Relaxed structures: Ti4C3N

In Ti4C3N, one N atom in 4 was replaced by O, P or S. All runs used one cell of 32 atoms, in which the atoms and the lattice relaxed.

O substituting for N in Ti4C3N (Pm-3m), 1 in 4, relaxed in r2SCAN (VASP):
{"group": "Im-3m", "cell": {"a": 8.617}, "sites": [["C", "24h", 0, 0.2493, 0.2493], ["N", "6b", 0, 0, 0.5], ["O", "2a", 0, 0, 0], ["Ti", "8c", 0.25, 0.25, 0.25], ["Ti", "12d", 0, 0.25, 0.5], ["Ti", "12e", 0, 0, 0.2563]]}

P substituting for N in Ti4C3N (Pm-3m), 1 in 4, relaxed in r2SCAN (VASP):
{"group": "Im-3m", "cell": {"a": 8.717}, "sites": [["C", "24h", 0, 0.2515, 0.2515], ["N", "6b", 0, 0, 0.5], ["P", "2a", 0, 0, 0], ["Ti", "8c", 0.25, 0.25, 0.25], ["Ti", "12d", 0, 0.25, 0.5], ["Ti", "12e", 0, 0, 0.2649]]}

P substituting for N in Ti4C3N (Pm-3m), 1 in 4, relaxed in PBEsol (VASP):
{"group": "Im-3m", "cell": {"a": 8.641}, "sites": [["C", "24h", 0, 0.2513, 0.2513], ["N", "6b", 0, 0, 0.5], ["P", "2a", 0, 0, 0], ["Ti", "8c", 0.25, 0.25, 0.25], ["Ti", "12d", 0, 0.25, 0.5], ["Ti", "12e", 0, 0, 0.2652]]}

S substituting for N in Ti4C3N (Pm-3m), 1 in 4, relaxed in r2SCAN (VASP):
{"group": "Im-3m", "cell": {"a": 8.711}, "sites": [["C", "24h", 0, 0.2507, 0.2507], ["N", "6b", 0, 0, 0.5], ["S", "2a", 0, 0, 0], ["Ti", "8c", 0.25, 0.25, 0.25], ["Ti", "12d", 0, 0.25, 0.5], ["Ti", "12e", 0, 0, 0.2671]]}
